Computed properties of Hf3Zr2Sn (Pmm2)

The starting structure is that of HfZr (P-6m2), with 1/3 of the Zr replaced by Sn in one ordered arrangement.

How was it computed?
The DFT code relaxed the cell in PBEsol, with the DFT code's soft PAW datasets, plane waves to 420 eV, Gaussian smearing of 0.1 eV. That geometry also served for r2SCAN. A copy was also relaxed with the machine-learned potential PET-MAD-S 1.6.

Computing times, on virtual CPUs of a shared Intel Xeon (Granite Rapids) server
Method | k-points | One run
PBEsol | 10×2×6 | 85 s on 8 CPUs
r2SCAN | 10×2×6 | 5.4 min on 2 CPUs
PET-MAD-S 1.6 | n/a | under 1 s on 1 CPU
One run is the wall time to compute the 12-atom cell from scratch, at fixed geometry with those k-points, plus any analysis of its bands, orbitals and charges, which differs between methods.

The density of states is a broadened average over interpolated bands, and can be 20% or more from the value at the Fermi level itself. The k-mesh alone can make changes of about 3% in the density of states, so its trend here is hardly resolved.

Where are the atoms?
The crystal is orthorhombic (Pmm2). Its primitive cell in fractional coordinates:
a, b, c = 3.183, 15.163, 5.388 Å; α, β, γ = 90°, 90°, 90°
Zr 0 0.6683 0.9872
Zr 0 0 0.997
Zr 0 0.3317 0.9872
Zr 0.5 0 0.4842
Sn 0.5 0.6646 0.4963
Sn 0.5 0.3354 0.4963
Hf 0.5 0.8374 0.8368
Hf 0.5 0.1626 0.8368
Hf 0.5 0.5 0.8463
Hf 0 0.8316 0.3412
Hf 0 0.1684 0.3412
Hf 0 0.5 0.3496

What is known of its stability?
At 0 K, PBEsol finds it unstable against strain.

What does the calculation predict?
Method | Formation energy (eV/atom) | Density of states within 0.4 eV of E_F (states/eV per atom)
PBEsol | −0.158 | 0.94
PET-MAD-S 1.6 | −0.155 | n/a
r2SCAN | n/a | 0.83